Relaxed structures: NbS2

Sheets with different numbers of (0001) layers were taken from layered NbS2, stacked as in the bulk. Each sheet stands free in vacuum, and its atoms and in-plane lattice relaxed.

A sheet of NbS2 (R3m), 1 layer, relaxed in rVV10 (Quantum ESPRESSO):
3
Lattice="3.3738 0 0 -1.6869 2.9218 0 0 0 16.15" pbc="T T F"
S 0 1.948 6.499
Nb 0 0 8.074
S 0 1.948 9.648

A sheet of NbS2 (R3m), 2 layers, relaxed in rVV10 (Quantum ESPRESSO):
6
Lattice="3.3722 0 0 -1.6861 2.9204 0 0 0 22.2443" pbc="T T F"
S 0 1.947 6.488
Nb 0 0 8.064
S 0 1.947 9.639
S 0 0 12.603
Nb 1.686 0.973 14.175
S 0 0 15.755

A sheet of NbS2 (R3m), 3 layers, relaxed in r2SCAN+D3(BJ) (our DFT code):
9
Lattice="3.3352 0 0 -1.6676 2.8884 0 0 0 28.3386" pbc="T T F"
S 0 1.926 6.537
Nb 0 0 8.092
S 0 1.926 9.643
S 0 0 12.616
Nb 1.668 0.963 14.164
S 0 0 15.719
S 1.668 0.963 18.696
Nb 0 1.926 20.243
S 1.668 0.963 21.802

A sheet of NbS2 (R3m), 3 layers, relaxed in rVV10 (Quantum ESPRESSO):
9
Lattice="3.3715 0 0 -1.6857 2.9198 0 0 0 28.3386" pbc="T T F"
S 0 1.947 6.475
Nb 0 0 8.053
S 0 1.947 9.627
S 0 0 12.594
Nb 1.686 0.973 14.166
S 0 0 15.746
S 1.686 0.973 18.709
Nb 0 1.947 20.28
S 1.686 0.973 21.861

A sheet of NbS2 (R3m), 5 layers, relaxed in r2SCAN+D3(BJ) (our DFT code):
15
Lattice="3.3342 0 0 -1.6671 2.8875 0 0 0 40.5271" pbc="T T F"
S 0 1.925 6.566
Nb 0 0 8.122
S 0 1.925 9.672
S 0 0 12.647
Nb 1.667 0.963 14.196
S 0 0 15.751
S 1.667 0.963 18.712
Nb 0 1.925 20.261
S 1.667 0.963 21.816
S 0 1.925 24.777
Nb 0 0 26.325
S 0 1.925 27.881
S 0 0 30.851
Nb 1.667 0.963 32.399
S 0 0 33.959

A sheet of NbS2 (R3m), 5 layers, relaxed in rVV10 (Quantum ESPRESSO):
15
Lattice="3.3713 0 0 -1.6856 2.9196 0 0 0 40.5271" pbc="T T F"
S 0 1.946 6.461
Nb 0 0 8.039
S 0 1.946 9.614
S 0 0 12.581
Nb 1.686 0.973 14.154
S 0 0 15.733
S 1.686 0.973 18.687
Nb 0 1.946 20.259
S 1.686 0.973 21.84
S 0 1.946 24.794
Nb 0 0 26.366
S 0 1.946 27.947
S 0 0 30.912
Nb 1.686 0.973 32.483
S 0 0 34.065
